Relaxed structures: Mo5B6

Biaxial strain was applied to Mo5B6 in the (001) plane. Positive strain is tensile. The atoms and the rest of the lattice relaxed, so that the only stress is the imposed one.

Mo5B6 (Cmmm), relaxed in PBEsol:
{"group": "Cmmm", "cell": {"a": 3.067, "b": 22.283, "c": 3.131}, "sites": [["B", "4i", 0, 0.2729, 0], ["B", "4j", 0, 0.0836, 0.5], ["B", "4j", 0, 0.4597, 0.5], ["Mo", "2a", 0, 0, 0], ["Mo", "4i", 0, 0.3853, 0], ["Mo", "4j", 0, 0.1955, 0.5]]}

Mo5B6 (Cmmm), -3% biaxial strain in the (001) plane, relaxed in PBEsol:
{"group": "Cmmm", "cell": {"a": 2.975, "b": 21.615, "c": 3.23}, "sites": [["B", "4i", 0, 0.2735, 0], ["B", "4j", 0, 0.0839, 0.5], ["B", "4j", 0, 0.4598, 0.5], ["Mo", "2a", 0, 0, 0], ["Mo", "4i", 0, 0.3854, 0], ["Mo", "4j", 0, 0.1955, 0.5]]}

Mo5B6 (Cmmm), -1.5% biaxial strain in the (001) plane, relaxed in PBEsol:
{"group": "Cmmm", "cell": {"a": 3.021, "b": 21.949, "c": 3.173}, "sites": [["B", "4i", 0, 0.2732, 0], ["B", "4j", 0, 0.0838, 0.5], ["B", "4j", 0, 0.4597, 0.5], ["Mo", "2a", 0, 0, 0], ["Mo", "4i", 0, 0.3853, 0], ["Mo", "4j", 0, 0.1955, 0.5]]}

Mo5B6 (Cmmm), +1.5% biaxial strain in the (001) plane, relaxed in PBEsol:
{"group": "Cmmm", "cell": {"a": 3.113, "b": 22.617, "c": 3.098}, "sites": [["B", "4i", 0, 0.2727, 0], ["B", "4j", 0, 0.0834, 0.5], ["B", "4j", 0, 0.4598, 0.5], ["Mo", "2a", 0, 0, 0], ["Mo", "4i", 0, 0.3855, 0], ["Mo", "4j", 0, 0.1956, 0.5]]}

Mo5B6 (Cmmm), +3% biaxial strain in the (001) plane, relaxed in PBEsol:
{"group": "Cmmm", "cell": {"a": 3.159, "b": 22.952, "c": 3.067}, "sites": [["B", "4i", 0, 0.2725, 0], ["B", "4j", 0, 0.0832, 0.5], ["B", "4j", 0, 0.4598, 0.5], ["Mo", "2a", 0, 0, 0], ["Mo", "4i", 0, 0.3858, 0], ["Mo", "4j", 0, 0.1957, 0.5]]}

Mo5B6 (Cmmm), +3% biaxial strain in the (001) plane, other dimensions held, relaxed in PBEsol:
{"group": "Cmmm", "cell": {"a": 3.159, "b": 22.952, "c": 3.131}, "sites": [["B", "4i", 0, 0.2726, 0], ["B", "4j", 0, 0.0833, 0.5], ["B", "4j", 0, 0.4598, 0.5], ["Mo", "2a", 0, 0, 0], ["Mo", "4i", 0, 0.386, 0], ["Mo", "4j", 0, 0.1959, 0.5]]}
